Crystal record: Mg2NiTe3 (P6322)

Mg2NiTe3 was built from MgTe (P63/mmc) by replacing 33.3% of the Mg by Ni in an ordered pattern.

PBEsol: plane-wave DFT (our DFT code), gave the structure
MACE-MPA-0: machine-learned potential, relaxed for itself
r2SCAN: meta-GGA DFT (our DFT code), relaxed for itself

Computing times, on virtual CPUs of a shared AMD EPYC server
Method | k-points | One run
PBEsol (our DFT code) | 4×5×5 | 47 s on 1 CPU
r2SCAN (our DFT code) | 4×5×5 | 46 s on 1 CPU
MVS (VASP) | 4×5×5 | not given
HSE06 (VASP) | 3×3×3 | not given
MACE-MPA-0 | n/a | under 1 s on 1 CPU
PBEsol+DMFT (w2dynamics) | 6×6×6 | not given
One run is the wall time to compute the 12-atom cell from scratch, at fixed geometry with those k-points, plus any analysis of its bands, orbitals and charges, which differs between methods. DMFT's k-points and times are for primitive cells, which can have fewer atoms, and one run covers its bands and all the iterations of its loop.

A machine-learned potential finds that this structure, once disturbed, distorts and gains at least 24 meV per atom. The properties listed below are for a state without spin. A further run found that under PBEsol a magnetic state lies lower, so the missing moment comes from the set-up and isn't that functional's prediction. Bulk Mg2NiTe3 was computed without spin, since parallel spins gain little or nothing in it. At its relaxed geometry under PBEsol, an antiparallel start keeps its moments and ends about 20 meV per magnetic atom lower, so the moment, gap and stability given are not the ground state's. The density of states is a broadened average over interpolated bands, and can be 20% or more from the value at the Fermi level itself.

{"space_group": "P6322 (No. 182)", "abc_angstrom": [7.101, 7.101, 6.326], "angles": [90, 90, 120], "sites": [["Mg", "2b", 0, 0, 0.25], ["Ni", "2d", 0.6667, 0.3333, 0.25], ["Mg", "2c", 0.3333, 0.6667, 0.25], ["Te", "6g", 0, 0.6526, 0]]}

At 0 K, PBEsol finds a vibration that is very soft or unstable.

Method | Formation energy (eV/atom) | Volume per atom (Å³) | Density of states within 0.4 eV of E_F (states/eV per atom)
PBEsol | −0.438 | 23.02 | 0.49
MACE-MPA-0 | −0.461 | 24.39 | n/a
r2SCAN | −0.536 | 23.81 | 0.48

It has no band gap in PBEsol, and the states at the Fermi level are mainly Te p and Ni d. Dynamical mean-field theory (PBEsol+DMFT in w2dynamics; U = 8.5 eV and J = 0.93 eV on Ni d; a static U of 2 eV on Te p) describes the paramagnet at 600 K. Such results depend on U and J, and some true Mott insulators stay metals. The paramagnet is a Fermi liquid. It has a mass enhancement of 1.7 and no large unscreened d moment.